Relaxed structures: PtNiGeSi

Biaxial strain was applied to PtNiGeSi in the (100) plane. Positive strain is tensile. Indices refer to the conventional cell of the ordered crystal (P21/m). The atoms and the rest of the lattice relaxed, so that the only stress is the imposed one.

PtNiGeSi (P21/m), -0.75% biaxial strain in the (100) plane, relaxed in PBE (VASP):
{"group": "P2_1/m", "cell": {"a": 5.528, "b": 3.525, "c": 5.95, "beta": 90.14}, "sites": [["Ge", "2e", 0.3333, 0.25, 0.0923], ["Ni", "2e", 0.4905, 0.25, 0.6745], ["Pt", "2e", 0.005, 0.25, 0.792], ["Si", "2e", 0.2007, 0.75, 0.5787]]}

PtNiGeSi (P21/m), -1.5% biaxial strain in the (100) plane, relaxed in PBE (VASP):
{"group": "P2_1/m", "cell": {"a": 5.579, "b": 3.498, "c": 5.905, "beta": 90.04}, "sites": [["Ge", "2e", 0.3334, 0.25, 0.0922], ["Ni", "2e", 0.4894, 0.25, 0.6737], ["Pt", "2e", 0.0054, 0.25, 0.7929], ["Si", "2e", 0.2005, 0.75, 0.5775]]}

PtNiGeSi (P21/m), -2.25% biaxial strain in the (100) plane, relaxed in PBE (VASP):
{"group": "P2_1/m", "cell": {"a": 5.631, "b": 3.472, "c": 5.86, "beta": 90.08}, "sites": [["Ge", "2e", 0.3335, 0.75, 0.9077], ["Ni", "2e", 0.488, 0.75, 0.327], ["Pt", "2e", 0.006, 0.75, 0.2062], ["Si", "2e", 0.2004, 0.25, 0.4238]]}

PtNiGeSi (P21/m), -2.25% biaxial strain in the (100) plane, other dimensions held, relaxed in PBE (VASP):
{"group": "P2_1/m", "cell": {"a": 5.481, "b": 3.472, "c": 5.86, "beta": 90.2}, "sites": [["Ge", "2e", 0.3362, 0.25, 0.0925], ["Ni", "2e", 0.4882, 0.25, 0.6736], ["Pt", "2e", 0.003, 0.25, 0.7946], ["Si", "2e", 0.1999, 0.75, 0.5783]]}
